Relaxed structures: Cr

In pure Cr, every Cr atom was replaced by V or Fe. Each began in the structure of Cr, and the atoms and the lattice relaxed within its symmetry.

Cr (Im-3m), relaxed in revPBE (doubtful):
{"group": "Im-3m", "cell": {"a": 2.862}, "sites": [["Cr", "2a", 0, 0, 0]]}
